Relaxed structures: CrMnTe2

Biaxial strain was applied to CrMnTe2 in the (001) plane. Positive strain is tensile. Indices refer to the conventional cell of the ordered crystal (Pnnm). On the hexagonal axes of the simpler crystal in which Cr and Mn aren't told apart, (001) is of the type {11-20}. The atoms and the rest of the lattice relaxed, so that the only stress is the imposed one.

CrMnTe2 (Pnnm), -0.75% biaxial strain in the (001) plane, spin-polarized, relaxed in LDA (GPAW):
{"group": "P2/m", "cell": {"a": 5.857, "b": 3.87, "c": 6.621, "beta": 90.02}, "sites": [["Cr", "1c", 0, 0, 0.5], ["Cr", "1e", 0.5, 0.5, 0], ["Mn", "1b", 0, 0.5, 0], ["Mn", "1g", 0.5, 0, 0.5], ["Te", "2m", 0.2503, 0, 0.8346], ["Te", "2n", 0.2497, 0.5, 0.3346]]}

CrMnTe2 (Pnnm), +0.75% biaxial strain in the (001) plane, spin-polarized, relaxed in LDA (GPAW):
{"group": "P2/m", "cell": {"a": 5.945, "b": 3.824, "c": 6.721, "beta": 90.02}, "sites": [["Cr", "1c", 0, 0, 0.5], ["Cr", "1e", 0.5, 0.5, 0], ["Mn", "1b", 0, 0.5, 0], ["Mn", "1g", 0.5, 0, 0.5], ["Te", "2m", 0.2507, 0, 0.832], ["Te", "2n", 0.2492, 0.5, 0.3321]]}

CrMnTe2 (Pnnm), +1.5% biaxial strain in the (001) plane, spin-polarized, relaxed in LDA (GPAW):
{"group": "P2/m", "cell": {"a": 5.99, "b": 3.801, "c": 6.771, "beta": 90.02}, "sites": [["Cr", "1c", 0, 0, 0.5], ["Cr", "1e", 0.5, 0.5, 0], ["Mn", "1b", 0, 0.5, 0], ["Mn", "1g", 0.5, 0, 0.5], ["Te", "2m", 0.251, 0, 0.8309], ["Te", "2n", 0.249, 0.5, 0.3309]]}

CrMnTe2 (Pnnm), +1.5% biaxial strain in the (001) plane, other dimensions held, spin-polarized, relaxed in LDA (GPAW):
{"group": "P2/m", "cell": {"a": 5.99, "b": 3.846, "c": 6.771, "beta": 90.02}, "sites": [["Cr", "1c", 0, 0, 0.5], ["Cr", "1e", 0.5, 0.5, 0], ["Mn", "1b", 0, 0.5, 0], ["Mn", "1g", 0.5, 0, 0.5], ["Te", "2m", 0.2514, 0, 0.832], ["Te", "2n", 0.2486, 0.5, 0.332]]}
